Relaxed structures: SbP2

Sheets with different numbers of layers were taken from layered SbP2, stacked as in the bulk. Each sheet stands free in vacuum, and its atoms and in-plane lattice relaxed.

SbP2 (P21/m), relaxed in PBE+D3(BJ) (VASP):
{"group": "P2_1/m", "cell": {"a": 4.128, "b": 3.762, "c": 7.807, "beta": 103.1}, "sites": [["P", "2e", 0.1242, 0.75, 0.453], ["P", "2e", 0.1903, 0.25, 0.8305], ["Sb", "2e", 0.3896, 0.25, 0.21]]}

A sheet of SbP2 (P21/m), 1 layer, unstable to distortion according to a learned potential, relaxed in PBE+D3(BJ) (VASP):
6
Lattice="3.5816 0 0 0 7.9314 0 0 0 15.4799" pbc="T T F"
Sb 1.791 1.919 6.217
P 1.791 4.86 7.055
P 1.791 7.174 7.51
P 0 2.158 7.97
P 0 4.472 8.425
Sb 0 7.414 9.263

A sheet of SbP2 (P21/m), 2 layers, relaxed in PBE+D3(BJ) (VASP):
12
Lattice="3.7951 0 0 0 8.1917 0 0 0 19.6494" pbc="T T F"
P 1.898 5.79 6.69
Sb 1.898 1.396 7.07
P 1.898 3.913 7.833
Sb 0 6.705 8.21
P 0 1.497 8.843
P 0 3.876 9.058
P 1.898 7.167 10.592
P 1.898 1.355 10.806
Sb 1.898 4.338 11.439
P 0 7.13 11.816
Sb 0 1.455 12.58
P 0 5.253 12.959
